Trigonal Mn3Fe2Ni2 from first principles

This crystal was modelled from Mn3Fe2Co2 (R3m; itself made from Fe by substitution) by replacing Co by Ni.

r2SCAN: meta-GGA DFT (our DFT code), gave the structure
HSE06: hybrid DFT (our DFT code), at the r2SCAN geometry
PBEsol: plane-wave DFT (VASP), relaxed for itself
SevenNet-l3i5: machine-learned potential, relaxed for itself

Computing times, on virtual CPUs of a shared Intel Xeon server
Method | k-points | One run
r2SCAN (our DFT code) | 17×17×17 | 5 min on 2 CPUs
r2SCAN (VASP) | 17×17×17 | not given
PBEsol (VASP) | 17×17×17 | not given
r2SCAN+rVV10 (our DFT code) | 17×17×17 | 4.5 min on 2 CPUs
HSE06 (our DFT code) | 14×14×14 | 2.7 min on 16 CPUs
HISS (our DFT code) | 14×14×14 | 3.3 min on 16 CPUs
SevenNet-l3i5 | n/a | under 1 s on 1 CPU
One run is the wall time to compute the 7-atom cell from scratch, at fixed geometry with those k-points, plus any analysis of its bands, orbitals and charges, which differs between methods.

The properties listed below are for a state with no moment on Fe, Mn or Ni. The formation energy's elemental references include antiferromagnetic fcc Mn. HSE06 tends to make a metal's bands too wide and its moments too large, so a GGA is often nearer to measurement. The density of states is a broadened average over interpolated bands, and can be 20% or more from the value at the Fermi level itself.

The crystal is trigonal (R3m). Its primitive cell in fractional coordinates:
a, b, c = 2.431, 2.431, 14.116 Å; α, β, γ = 94.94°, 94.94°, 60°
Mn 0.9991 0.9991 0.9973
Mn 0.8574 0.8574 0.5722
Mn 0.4269 0.4269 0.2807
Fe 0.2874 0.2874 0.8623
Fe 0.7147 0.7147 0.1442
Ni 0.5717 0.5717 0.7152
Ni 0.1427 0.1427 0.428

Formation energy (eV/atom): r2SCAN gives 0.475, PBEsol gives 0.036, SevenNet-l3i5 gives −0.005
Volume per atom (Å³): r2SCAN gives 10.27, PBEsol gives 10.19, SevenNet-l3i5 gives 10.54
Bulk modulus (GPa): SevenNet-l3i5 gives 305
Density of states at E_F (states/eV per atom): r2SCAN gives 1.49, HSE06 gives 0.96, PBEsol gives 1.57

It has no band gap in r2SCAN, and the states at the Fermi level are mainly Mn d, Fe d and Ni d. It has none in HSE06 or HISS either. The force field MEAM disagrees on the bulk modulus, giving 160 GPa. The hybrid HISS in our DFT code disagrees on the density of states at E_F, giving 0.56 states/eV per atom.

At 0 K, SevenNet-l3i5 finds no imaginary vibration at the zone centre. In r2SCAN it is unstable against its elements.